Relaxed structures: HfZrO4

The amount of Ta in strained HfZrO4 was varied, by putting it in place of one Hf atom in cells of 48 and 24 atoms. In each cell the atoms and the lattice normal to the strained plane relaxed.

HfZrO4 (P-4m2), under +1.2% of biaxial strain in the (001) plane, relaxed in PBEsol (VASP):
{"group": "P-4m2", "cell": {"a": 3.612, "c": 5.13}, "sites": [["Hf", "1a", 0, 0, 0], ["O", "2g", 0, 0.5, 0.1984], ["O", "2g", 0, 0.5, 0.7026], ["Zr", "1c", 0.5, 0.5, 0.5]]}

Ta substituting for Hf in HfZrO4 (P-4m2), under +1.2% of biaxial strain in the (001) plane, 12.5% Ta, spin-polarized, relaxed in PBEsol (VASP):
{"group": "I-42m", "cell": {"a": 10.216, "c": 10.173}, "sites": [["Hf", "2b", 0, 0, 0.5], ["Hf", "4c", 0, 0.5, 0], ["Hf", "8i", 0.2494, 0.2494, 0.5016], ["O", "8i", 0.1179, 0.1179, 0.9006], ["O", "8i", 0.1193, 0.1193, 0.3963], ["O", "8i", 0.1344, 0.1344, 0.6467], ["O", "8i", 0.1372, 0.1372, 0.1449], ["O", "16j", 0.1172, 0.3803, 0.6054], ["O", "16j", 0.135, 0.3628, 0.856], ["Ta", "2a", 0, 0, 0], ["Zr", "16j", 0.0017, 0.2501, 0.2506]]}

Ta substituting for Hf in HfZrO4 (P-4m2), under +1.2% of biaxial strain in the (001) plane, 25% Ta, spin-polarized, relaxed in PBEsol (VASP):
{"group": "I-4m2", "cell": {"a": 7.224, "c": 10.158}, "sites": [["Hf", "2b", 0, 0, 0.5], ["Hf", "4f", 0, 0.5, 0.0005], ["O", "8i", 0, 0.2333, 0.8988], ["O", "8i", 0, 0.2351, 0.3941], ["O", "8i", 0, 0.2747, 0.1431], ["O", "8i", 0, 0.2773, 0.6451], ["Ta", "2a", 0, 0, 0], ["Zr", "8h", 0.2488, 0.2512, 0.25]]}
